Relaxed structures: Ti2TaMn

In Ti2TaMn, one Ti atom in 16 was replaced by Zr or Mo. All runs used one cell of 32 atoms, in which the atoms and the lattice relaxed.

Ti2TaMn (P4/mmm), relaxed in PBEsol:
{"group": "P4/mmm", "cell": {"a": 2.966, "c": 6.773}, "sites": [["Mn", "1d", 0.5, 0.5, 0.5], ["Ta", "1c", 0.5, 0.5, 0], ["Ti", "2g", 0, 0, 0.2907]]}

Ti2TaMn (P4/mmm), relaxed in HSE06:
{"group": "P4/mmm", "cell": {"a": 2.979, "c": 6.923}, "sites": [["Mn", "1d", 0.5, 0.5, 0.5], ["Ta", "1c", 0.5, 0.5, 0], ["Ti", "2g", 0, 0, 0.2962]]}

Zr substituting for Ti in Ti2TaMn (P4/mmm), 1 in 16, relaxed in r2SCAN:
{"group": "I4mm", "cell": {"a": 8.484, "c": 13.795}, "sites": [["Mn", "8d", 0, 0.2487, 0.7509], ["Mn", "8d", 0, 0.253, 0.2514], ["Ta", "8d", 0, 0.2481, 0.5003], ["Ta", "8d", 0, 0.2585, 0.9977], ["Ti", "2a", 0, 0, 0.3543], ["Ti", "2a", 0, 0, 0.6486], ["Ti", "2a", 0, 0, 0.8573], ["Ti", "4b", 0, 0.5, 0.1471], ["Ti", "4b", 0, 0.5, 0.3521], ["Ti", "8c", 0.2465, 0.2465, 0.6468], ["Ti", "8c", 0.2498, 0.2498, 0.3534], ["Zr", "2a", 0, 0, 0.1397]]}

Zr substituting for Ti in Ti2TaMn (P4/mmm), 1 in 16, relaxed in PBEsol:
{"group": "I4mm", "cell": {"a": 8.424, "c": 13.588}, "sites": [["Mn", "8d", 0, 0.2487, 0.7509], ["Mn", "8d", 0, 0.253, 0.2515], ["Ta", "8d", 0, 0.2479, 0.5003], ["Ta", "8d", 0, 0.2584, 0.9976], ["Ti", "2a", 0, 0, 0.3553], ["Ti", "2a", 0, 0, 0.6477], ["Ti", "2a", 0, 0, 0.8588], ["Ti", "4b", 0, 0.5, 0.146], ["Ti", "4b", 0, 0.5, 0.3532], ["Ti", "8c", 0.2466, 0.2466, 0.6455], ["Ti", "8c", 0.2498, 0.2498, 0.3546], ["Zr", "2a", 0, 0, 0.1384]]}

Zr substituting for Ti in Ti2TaMn (P4/mmm), 1 in 16, relaxed in HSE06:
{"group": "I4mm", "cell": {"a": 8.462, "c": 13.898}, "sites": [["Mn", "8d", 0, 0.2486, 0.7504], ["Mn", "8d", 0, 0.253, 0.2517], ["Ta", "8d", 0, 0.2501, 0.5003], ["Ta", "8d", 0, 0.2581, 0.9981], ["Ti", "2a", 0, 0, 0.3541], ["Ti", "2a", 0, 0, 0.6486], ["Ti", "2a", 0, 0, 0.8543], ["Ti", "4b", 0, 0.5, 0.1486], ["Ti", "4b", 0, 0.5, 0.3504], ["Ti", "8c", 0.2466, 0.2466, 0.6484], ["Ti", "8c", 0.2499, 0.2499, 0.3519], ["Zr", "2a", 0, 0, 0.1423]]}

Mo substituting for Ti in Ti2TaMn (P4/mmm), 1 in 16, relaxed in r2SCAN:
{"group": "I4mm", "cell": {"a": 8.461, "c": 13.673}, "sites": [["Mn", "8d", 0, 0.2458, 0.2459], ["Mn", "8d", 0, 0.2509, 0.7519], ["Mo", "2a", 0, 0, 0.1375], ["Ta", "8d", 0, 0.2487, 0.5002], ["Ta", "8d", 0, 0.2533, 0.0008], ["Ti", "2a", 0, 0, 0.352], ["Ti", "2a", 0, 0, 0.6491], ["Ti", "2a", 0, 0, 0.8579], ["Ti", "4b", 0, 0.5, 0.1476], ["Ti", "4b", 0, 0.5, 0.355], ["Ti", "8c", 0.2483, 0.2483, 0.6462], ["Ti", "8c", 0.2498, 0.2498, 0.3545]]}

Mo substituting for Ti in Ti2TaMn (P4/mmm), 1 in 16, relaxed in PBEsol:
{"group": "I4mm", "cell": {"a": 8.409, "c": 13.454}, "sites": [["Mn", "8d", 0, 0.2459, 0.2454], ["Mn", "8d", 0, 0.2508, 0.7525], ["Mo", "2a", 0, 0, 0.1347], ["Ta", "8d", 0, 0.2474, 0.5002], ["Ta", "8d", 0, 0.2545, 0.0008], ["Ti", "2a", 0, 0, 0.352], ["Ti", "2a", 0, 0, 0.6492], ["Ti", "2a", 0, 0, 0.8606], ["Ti", "4b", 0, 0.5, 0.1463], ["Ti", "4b", 0, 0.5, 0.3561], ["Ti", "8c", 0.2484, 0.2484, 0.6451], ["Ti", "8c", 0.2497, 0.2497, 0.3557]]}

Mo substituting for Ti in Ti2TaMn (P4/mmm), 1 in 16, relaxed in HSE06:
{"group": "I4mm", "cell": {"a": 8.43, "c": 13.777}, "sites": [["Mn", "8d", 0, 0.246, 0.2467], ["Mn", "8d", 0, 0.2507, 0.7513], ["Mo", "2a", 0, 0, 0.1396], ["Ta", "8d", 0, 0.2499, 0.5003], ["Ta", "8d", 0, 0.2519, 0.0007], ["Ti", "2a", 0, 0, 0.3511], ["Ti", "2a", 0, 0, 0.6496], ["Ti", "2a", 0, 0, 0.8549], ["Ti", "4b", 0, 0.5, 0.1493], ["Ti", "4b", 0, 0.5, 0.3537], ["Ti", "8c", 0.2484, 0.2484, 0.6477], ["Ti", "8c", 0.2499, 0.2499, 0.353]]}
